Relaxed structures: HfSn3O8

In HfSn3O8, one Sn atom in 6 (site 2 of 2) was replaced by Ga, In or Bi. All runs used one cell of 24 atoms, in which the atoms and the lattice relaxed.

Ga substituting for Sn (site 2 of 2) in HfSn3O8 (P2/m), 1 in 6, relaxed in PBEsol (VASP):
24
Lattice="-4.7695 -3.1802 0.004 4.7695 -3.1802 -0.004 -0.0079 -3.1802 9.5477" pbc="T T T"
O -1.489 -3.18 0.939
O 3.325 -3.18 0.906
O 0.937 -4.759 1.437
O 0.937 -1.602 1.437
Sn 0.023 -6.36 2.378
Sn -0.01 -3.18 2.38
O -0.938 -4.78 3.314
O 3.832 -4.761 3.31
O 1.47 -6.36 3.848
O 1.438 -3.18 3.87
Hf -2.396 -4.781 4.834
Hf 2.374 -4.76 4.83
O -1.44 -6.36 5.741
O -1.437 -3.18 5.694
O 0.909 -4.813 6.261
O -3.86 -4.727 6.265
Ga -0.016 -6.36 7.172
Sn -0.017 -3.18 7.175
O -0.917 -7.903 8.073
O -0.917 -4.818 8.073
O -3.338 -6.36 8.625
O 1.431 -6.36 8.56
Sn -2.387 -4.761 9.5
Sn 2.383 -4.78 9.496

In substituting for Sn (site 2 of 2) in HfSn3O8 (P2/m), 1 in 6, relaxed in PBEsol (VASP):
24
Lattice="-4.8128 -3.2184 -0.0028 4.8128 -3.2184 0.0028 0.0057 -3.2184 9.6389" pbc="T T T"
Sn -2.395 -4.836 0.003
Sn 2.418 -4.819 0.006
O -1.472 -3.218 0.941
O 3.33 -3.218 1
O 0.939 -4.839 1.465
O 0.939 -1.598 1.465
Sn 0.008 -6.437 2.421
Sn 0.015 -3.218 2.387
O -0.932 -4.814 3.332
O 3.881 -4.841 3.335
O 1.478 -3.218 3.84
O 1.462 -6.437 3.882
Hf -2.416 -4.837 4.827
Hf 2.397 -4.818 4.83
O -1.476 -6.437 5.664
O -1.49 -3.218 5.742
O -3.858 -4.903 6.268
O 0.955 -4.752 6.27
In -0.001 -6.437 7.232
Sn -0.01 -3.218 7.244
O -0.943 -8.101 8.201
O -0.943 -4.773 8.201
O -3.312 -6.437 8.706
O 1.489 -6.437 8.768

Bi substituting for Sn (site 2 of 2) in HfSn3O8 (P2/m), 1 in 6, relaxed in PBEsol (VASP):
24
Lattice="-4.8303 -3.2415 0.0028 4.8303 -3.2415 -0.0028 -0.0055 -3.2415 9.682" pbc="T T T"
Sn -2.412 -4.856 0.059
Sn 2.418 -4.869 0.056
O -1.446 -3.242 0.938
O 3.327 -3.242 1.007
O 0.932 -4.884 1.486
O 0.932 -1.599 1.486
Sn -0.015 -6.483 2.431
Sn 0.031 -3.242 2.401
O 3.895 -4.886 3.34
O -0.935 -4.838 3.342
O 1.499 -3.242 3.841
O 1.436 -6.483 3.911
Hf -2.418 -4.858 4.791
Hf 2.412 -4.867 4.788
O -1.503 -6.483 5.657
O -1.528 -3.242 5.767
O -3.866 -4.978 6.285
O 0.964 -4.747 6.282
Bi 0.003 -6.483 7.26
Sn -0.018 -3.242 7.278
O -0.974 -8.186 8.25
O -0.974 -4.78 8.25
O -3.32 -6.483 8.755
O 1.503 -6.483 8.842
